Ba4Ga3Si5 (P3m1)

This crystal was built from BaSi2 (P-3m1) by replacing 37.5% of the Si by Ga in an ordered pattern.

r2SCAN: meta-GGA DFT (our DFT code), gave the structure
HSE06: hybrid DFT (our DFT code), relaxed for itself
PBEsol: plane-wave DFT (our DFT code), relaxed for itself
PET-OMat-S: machine-learned potential, relaxed for itself

Computing times, on virtual CPUs of a shared AMD EPYC server
Method | k-points | One run
r2SCAN (our DFT code) | 7×5×5 | 96 s on 1 CPU
PBEsol (our DFT code) | 7×5×5 | 54 s on 1 CPU
MS-B86bl (VASP) | 7×5×5 | not given
HSE06 (our DFT code) | 7×5×5 | 89 s on 8 CPUs
PET-OMat-S | n/a | 1.1 s on 1 CPU
One run is the wall time to compute the 12-atom cell from scratch, at fixed geometry with those k-points, plus any analysis of its bands, orbitals and charges, which differs between methods.

HSE06 tends to make a metal's bands too wide and its moments too large, so a GGA is often nearer to measurement. The density of states is a broadened average over interpolated bands, and can be 20% or more from the value at the Fermi level itself.

The crystal is trigonal (P3m1). Its primitive cell in POSCAR format:
Ba4Ga3Si5
1.0
0 0 5.1727
8.393 0 0
-4.1965 7.2685 0
Ga Si Ba
3 5 4
Direct
0.5204 0.1686 0.3371
0.5204 0.1686 0.8314
0.5204 0.6629 0.8314
0.4659 0.6667 0.3333
0.5051 0.3355 0.1678
0.4642 0.3333 0.6667
0.5051 0.8322 0.1678
0.5051 0.8322 0.6645
0.008 0 0
0.9952 0.993 0.4965
0.9952 0.5035 0.007
0.9952 0.5035 0.4965

Formation energy (eV/atom): r2SCAN gives −0.524, HSE06 gives −0.464, PBEsol gives −0.493, PET-OMat-S gives −0.415
Volume per atom (Å³): r2SCAN gives 26.30, HSE06 gives 26.23, PBEsol gives 25.36, PET-OMat-S gives 26.73
Bulk modulus (GPa): PBEsol gives 54, PET-OMat-S gives 45
Density of states within 0.4 eV of E_F (states/eV per atom): r2SCAN gives 0.38, HSE06 gives 0.33, PBEsol gives 0.44

It has no band gap in r2SCAN, and the states at the Fermi level are mainly Ga p, Si p and Ba d. It has none in HSE06 either.

At 0 K, r2SCAN finds it unstable, with imaginary vibration at the zone centre (down to 32i cm⁻¹). Its r2SCAN energy of mixing from BaSi2 and BaGa2 in the P-3m1 structure is −41 meV/atom.